Crystal record: Zr2VCo2Cu (P1)

This crystal was modelled from Zr2VCo3 (R-3m) by replacing 33.3% of the Co by Cu in an ordered pattern, then rearranging the Cu and Co atoms into a pattern of space group P1.

Method
r2SCAN: meta-GGA DFT (our DFT code), gave the structure
HSE06: hybrid DFT (our DFT code), at the r2SCAN geometry

Computing times, on virtual CPUs of a shared AMD EPYC server
Method | k-points | One run
r2SCAN (our DFT code) | 7×7×5 | 2.6 min on 2 CPUs
r2SCAN (VASP) | 7×7×5 | not given
r2SCAN+rVV10 (our DFT code) | 7×7×5 | 1.7 min on 2 CPUs
HSE06 (our DFT code) | 7×7×5 | 3.5 min on 8 CPUs
One run is the wall time to compute the 12-atom cell from scratch, at fixed geometry with those k-points, plus any analysis of its bands, orbitals and charges, which differs between methods.

The properties listed below are for a state with no moment on Co. HSE06 tends to make a metal's bands too wide and its moments too large, so a GGA is often nearer to measurement. The density of states is a broadened average over interpolated bands, and can be 20% or more from the value at the Fermi level itself. The k-mesh alone can make changes of about 3% in the density of states, so its trend here is hardly resolved.

Structure
data_Zr2VCo2Cu
_symmetry_space_group_name_H-M 'P1'
_symmetry_Int_Tables_number 1
_cell_length_a 4.944
_cell_length_b 5.068
_cell_length_c 6.963
_cell_angle_alpha 90.78
_cell_angle_beta 93.65
_cell_angle_gamma 90.89
loop_
_atom_site_label
_atom_site_fract_x
_atom_site_fract_y
_atom_site_fract_z
V1 0.009 0.9892 0.0116
V2 0.496 0.5082 0.4945
Cu1 0.5025 0.9988 0.0002
Co1 0.0012 0.5028 0.4964
Cu2 0.7537 0.2491 0.7489
Co2 0.2435 0.7472 0.2509
Co3 0.7559 0.7477 0.7523
Co4 0.2502 0.2525 0.2503
Zr1 0.2543 0.9952 0.6197
Zr2 0.7575 0.498 0.1304
Zr3 0.7389 0.0025 0.3746
Zr4 0.2374 0.5087 0.8703

Properties
Method | Formation energy (eV/atom) | Volume per atom (Å³) | Density of states within 0.4 eV of E_F (states/eV per atom)
r2SCAN | −0.143 | 14.51 | 1.01
HSE06 | n/a | n/a | 0.68

It has no band gap in r2SCAN, and the states at the Fermi level are mainly Zr d, Co d and V d. It has none in HSE06 either.

Stability
At 0 K, the machine-learned potential PET-OMat-S finds no imaginary vibration in a supercell of 48 atoms. In r2SCAN another ordering, of space group P21/m, lies 10 meV/atom lower.